Ge4Se5O3 (P1)

This crystal was modelled from GeO2 (P41212) by replacing 62.5% of the O by Se in an ordered pattern.

VASP relaxed the cell in HSE06, with PBE PAW potentials (O, Ge_d, Se), a 520 eV cutoff, Gaussian smearing of 0.02 eV, 25% exact exchange screened at 0.2 1/Å, and energies, forces and stresses corrected to twice the k-points along each axis by r2SCAN's change. That geometry also served for G0W0@r2SCAN (VASP).

Computing times, on virtual CPUs of a shared AMD EPYC server
Method | k-points | One run
HSE06 (VASP) | 2×2×2 | 7.3 min on 8 CPUs
r2SCAN (VASP) | 4×4×3 | 4.6 min on 4 CPUs
LAK (VASP) | 4×4×3 | 6 min on 2 CPUs
PBE0-1/3 (VASP) | 2×2×2 | 1.9 min on 16 CPUs
G0W0@r2SCAN (VASP) | 2×2×2 | 22 min on 16 CPUs
evGW@r2SCAN (VASP) | 2×2×1 | 8.3 min on 16 CPUs
One run is the wall time to compute the 12-atom cell from scratch, at fixed geometry with those k-points, plus any analysis of its bands, orbitals and charges, which differs between methods. Semilocal runs correct the energies, forces and stresses of HSE06 (VASP) for a coarse k-mesh, and a single run's time leaves them out.

An atom moved by 0.8 Å as the cell relaxed, so its bonds may not be those that it was built with. The cell's proportions changed by 22% as it relaxed. The G0W0@r2SCAN k-mesh misses a band edge, which was reached by a step of 0.08 eV along the r2SCAN bands. The HSE06 k-mesh is coarse, which can put its gap about 0.1 eV off.

The crystal is triclinic (P1). Its primitive cell in POSCAR format:
Ge4Se5O3
1.0
6.1115 0.1342 0.2668
0.1338 5.9587 0.0481
0.3812 0.0605 7.9044
O Se Ge
3 5 4
Direct
0.1277 0.8524 0.4167
0.2588 0.8896 0.0588
0.7976 0.1399 0.5425
0.8097 0.6553 0.7582
0.7864 0.1351 0.9889
0.2213 0.3526 0.2547
0.6766 0.6754 0.2829
0.3124 0.2547 0.7253
0.1695 0.1676 0.0014
0.2969 0.7379 0.2462
0.8466 0.8522 0.4972
0.6964 0.2872 0.7272

Property | Method and value
Band gap (eV) | HSE06 gives 2.56, G0W0@r2SCAN gives 3.11
Formation energy (eV/atom) | HSE06 gives −0.724
Volume per atom (Å³) | HSE06 gives 23.92

In HSE06 the gap is direct; the valence edge is mainly Se p; the conduction edge is mainly Se p and Ge s. evGW@r2SCAN tends to overestimate gaps. The self-consistent evGW@r2SCAN in the program VASP gives a band gap of 3.51 eV. PBEsol in the program VASP disagrees on the band gap, giving 1.34 eV. Local-orbital vdW-DF-cx in the program SIESTA disagrees on the band gap, giving 1.50 eV.

At 0 K, the machine-learned potential MACE-MPA-0 finds a vibration that is very soft or unstable.